Relaxed structures: Zn5S3Se2

A uniaxial stress strained Zn5S3Se2 along [1-100]. Positive strain is tensile. Indices refer to the conventional cell of the ordered crystal (R3m). The atoms and the rest of the lattice relaxed, so that the only stress is the imposed one.

Zn5S3Se2 (R3m), relaxed in PBE (VASP):
{"group": "R3m", "cell": {"a": 3.931, "c": 48.272}, "sites": [["S", "3a", 0, 0, 0.5168], ["S", "3a", 0, 0, 0.7856], ["S", "3a", 0, 0, 0.9145], ["Se", "3a", 0, 0, 0.0514], ["Se", "3a", 0, 0, 0.3148], ["Zn", "3a", 0, 0, 0.0002], ["Zn", "3a", 0, 0, 0.2632], ["Zn", "3a", 0, 0, 0.4678], ["Zn", "3a", 0, 0, 0.7368], ["Zn", "3a", 0, 0, 0.8656]]}

Zn5S3Se2 (R3m), -2% uniaxial strain along [1-100], relaxed in PBE (VASP):
{"group": "Cm", "cell": {"a": 6.672, "b": 3.963, "c": 16.302, "beta": 97.95}, "sites": [["S", "2a", 0.0861, 0, 0.2567], ["S", "2a", 0.2156, 0, 0.6435], ["S", "2a", 0.491, 0, 0.4499], ["Se", "2a", 0.1774, 0.5, 0.056], ["Se", "2a", 0.4455, 0.5, 0.8462], ["Zn", "2a", 0.0362, 0.5, 0.5964], ["Zn", "2a", 0.1385, 0, 0.403], ["Zn", "2a", 0.2336, 0.5, 0.2099], ["Zn", "2a", 0.2637, 0, 0.7892], ["Zn", "2a", 0.4957, 0.5, 0.9991]]}

Zn5S3Se2 (R3m), -1% uniaxial strain along [1-100], relaxed in PBE (VASP):
{"group": "Cm", "cell": {"a": 6.741, "b": 3.946, "c": 16.277, "beta": 97.99}, "sites": [["S", "2a", 0.0856, 0, 0.2566], ["S", "2a", 0.215, 0, 0.6434], ["S", "2a", 0.4869, 0, 0.4497], ["Se", "2a", 0.1816, 0.5, 0.0558], ["Se", "2a", 0.4472, 0.5, 0.846], ["Zn", "2a", 0.0341, 0.5, 0.5965], ["Zn", "2a", 0.1363, 0, 0.4031], ["Zn", "2a", 0.235, 0.5, 0.2101], ["Zn", "2a", 0.2635, 0, 0.7893], ["Zn", "2a", 0.4981, 0.5, 0.9993]]}

Zn5S3Se2 (R3m), +1% uniaxial strain along [1-100], relaxed in PBE (VASP):
{"group": "Cm", "cell": {"a": 6.877, "b": 3.916, "c": 16.221, "beta": 98.08}, "sites": [["S", "2a", 0.0853, 0, 0.2563], ["S", "2a", 0.2138, 0, 0.6431], ["S", "2a", 0.4795, 0, 0.4494], ["Se", "2a", 0.1888, 0.5, 0.0554], ["Se", "2a", 0.4502, 0.5, 0.8457], ["Zn", "2a", 0.0017, 0, 0.9997], ["Zn", "2a", 0.0303, 0.5, 0.5968], ["Zn", "2a", 0.1323, 0, 0.4034], ["Zn", "2a", 0.2383, 0.5, 0.2104], ["Zn", "2a", 0.2631, 0, 0.7897]]}

Zn5S3Se2 (R3m), +2% uniaxial strain along [1-100], relaxed in PBE (VASP):
{"group": "Cm", "cell": {"a": 6.945, "b": 3.902, "c": 16.192, "beta": 98.12}, "sites": [["S", "2a", 0.0849, 0, 0.2561], ["S", "2a", 0.2133, 0, 0.643], ["S", "2a", 0.4761, 0, 0.4492], ["Se", "2a", 0.1923, 0.5, 0.0553], ["Se", "2a", 0.4516, 0.5, 0.8456], ["Zn", "2a", 0.0038, 0, 0.9999], ["Zn", "2a", 0.0287, 0.5, 0.5969], ["Zn", "2a", 0.1303, 0, 0.4035], ["Zn", "2a", 0.2394, 0.5, 0.2105], ["Zn", "2a", 0.2629, 0, 0.7899]]}

Zn5S3Se2 (R3m), +2% uniaxial strain along [1-100], other dimensions held, relaxed in PBE (VASP):
{"group": "Cm", "cell": {"a": 6.945, "b": 3.931, "c": 16.256, "beta": 98.19}, "sites": [["S", "2a", 0.0219, 0.5, 0.5507], ["S", "2a", 0.2863, 0.5, 0.3569], ["S", "2a", 0.415, 0.5, 0.7438], ["Se", "2a", 0.0491, 0, 0.1545], ["Se", "2a", 0.3097, 0, 0.9448], ["Zn", "2a", 0.2368, 0.5, 0.21], ["Zn", "2a", 0.2615, 0, 0.7895], ["Zn", "2a", 0.3686, 0.5, 0.5965], ["Zn", "2a", 0.4703, 0, 0.4031], ["Zn", "2a", 0.4974, 0.5, 0.0001]]}
